Relaxed structures: Ti4InSnC2

One point defect at a time was put into Ti4InSnC2: Ti vacancy (site 1 of 2); Ti-on-In antisite; Sn vacancy. The perfect cell has 32 atoms. Its lattice was held, and the atoms relaxed.

A neutral Ti vacancy (site 1 of 2) in Ti4InSnC2 (P-6m2), 32-atom cell, relaxed in r2SCAN:
{"group": "P3m1", "cell": {"a": 6.295, "c": 13.935}, "sites": [["C", "1c", "2/3", "1/3", 0.2547], ["C", "1c", "2/3", "1/3", 0.7489], ["C", "3d", 0.1589, 0.3179, 0.2486], ["C", "3d", 0.1666, 0.3331, 0.7478], ["In", "1b", "1/3", "2/3", 0.0017], ["In", "3d", 0.3363, 0.1682, 0.0003], ["Sn", "1a", 0, 0, 0.4994], ["Sn", "3d", 0.005, 0.5025, 0.4976], ["Ti", "1a", 0, 0, 0.1685], ["Ti", "1a", 0, 0, 0.8274], ["Ti", "1b", "1/3", "2/3", 0.6676], ["Ti", "3d", 0.0004, 0.5002, 0.8273], ["Ti", "3d", 0.01, 0.505, 0.1782], ["Ti", "3d", 0.328, 0.164, 0.3316], ["Ti", "3d", 0.3347, 0.1673, 0.6683]]}

A neutral Ti vacancy (site 1 of 2) in Ti4InSnC2 (P-6m2), 32-atom cell, relaxed in PBEsol:
{"group": "P3m1", "cell": {"a": 6.248, "c": 13.827}, "sites": [["C", "1c", "2/3", "1/3", 0.2544], ["C", "1c", "2/3", "1/3", 0.7489], ["C", "3d", 0.1598, 0.3196, 0.2491], ["C", "3d", 0.1666, 0.3332, 0.748], ["In", "1b", "1/3", "2/3", 0.0016], ["In", "3d", 0.336, 0.168, 0.0005], ["Sn", "1a", 0, 0, 0.4994], ["Sn", "3d", 0.005, 0.5025, 0.4972], ["Ti", "1a", 0, 0, 0.1687], ["Ti", "1a", 0, 0, 0.8277], ["Ti", "1b", "1/3", "2/3", 0.6676], ["Ti", "3d", 0.0004, 0.5002, 0.8275], ["Ti", "3d", 0.0093, 0.5047, 0.1777], ["Ti", "3d", 0.3285, 0.1642, 0.3316], ["Ti", "3d", 0.3344, 0.1672, 0.6682]]}

A neutral Ti-on-In antisite in Ti4InSnC2 (P-6m2), 32-atom cell, relaxed in r2SCAN:
{"group": "P-6m2", "cell": {"a": 6.295, "c": 13.935}, "sites": [["C", "2i", "2/3", "1/3", 0.2521], ["C", "6n", 0.1666, 0.3332, 0.2538], ["In", "3j", 0.3367, 0.1683, 0], ["Sn", "1b", 0, 0, 0.5], ["Sn", "3k", 0.5006, 0.0013, 0.5], ["Ti", "1c", "1/3", "2/3", 0], ["Ti", "2g", 0, 0, 0.1716], ["Ti", "2h", "1/3", "2/3", 0.3345], ["Ti", "6n", 0.0052, 0.5026, 0.1734], ["Ti", "6n", 0.3332, 0.1666, 0.3326]]}

A neutral Ti-on-In antisite in Ti4InSnC2 (P-6m2), 32-atom cell, relaxed in PBEsol:
{"group": "P-6m2", "cell": {"a": 6.248, "c": 13.827}, "sites": [["C", "2h", "1/3", "2/3", 0.2514], ["C", "6n", 0.3333, 0.1667, 0.2531], ["In", "3j", 0.0031, 0.5016, 0], ["Sn", "1f", "2/3", "1/3", 0.5], ["Sn", "3k", 0.1672, 0.3343, 0.5], ["Ti", "1a", 0, 0, 0], ["Ti", "2g", 0, 0, 0.334], ["Ti", "2i", "2/3", "1/3", 0.1713], ["Ti", "6n", 0.1645, 0.329, 0.1728], ["Ti", "6n", 0.5001, 0.0002, 0.3324]]}

A neutral Sn vacancy in Ti4InSnC2 (P-6m2), 32-atom cell, relaxed in r2SCAN:
{"group": "P-6m2", "cell": {"a": 6.295, "c": 13.935}, "sites": [["C", "2h", "1/3", "2/3", 0.2544], ["C", "6n", 0.3332, 0.1666, 0.2537], ["In", "1a", 0, 0, 0], ["In", "3j", 0.5, 0.0001, 0], ["Sn", "3k", 0.1676, 0.3353, 0.5], ["Ti", "2g", 0, 0, 0.3332], ["Ti", "2i", "2/3", "1/3", 0.1744], ["Ti", "6n", 0.0007, 0.5004, 0.3325], ["Ti", "6n", 0.1663, 0.3325, 0.1741]]}

A neutral Sn vacancy in Ti4InSnC2 (P-6m2), 32-atom cell, relaxed in PBEsol:
{"group": "P-6m2", "cell": {"a": 6.248, "c": 13.827}, "sites": [["C", "2h", "1/3", "2/3", 0.2543], ["C", "6n", 0.3333, 0.1667, 0.2537], ["In", "1a", 0, 0, 0], ["In", "3j", 0.5, 0, 0], ["Sn", "3k", 0.1675, 0.3351, 0.5], ["Ti", "2g", 0, 0, 0.3332], ["Ti", "2i", "2/3", "1/3", 0.1742], ["Ti", "6n", 0.0005, 0.5003, 0.3328], ["Ti", "6n", 0.1664, 0.3328, 0.1741]]}
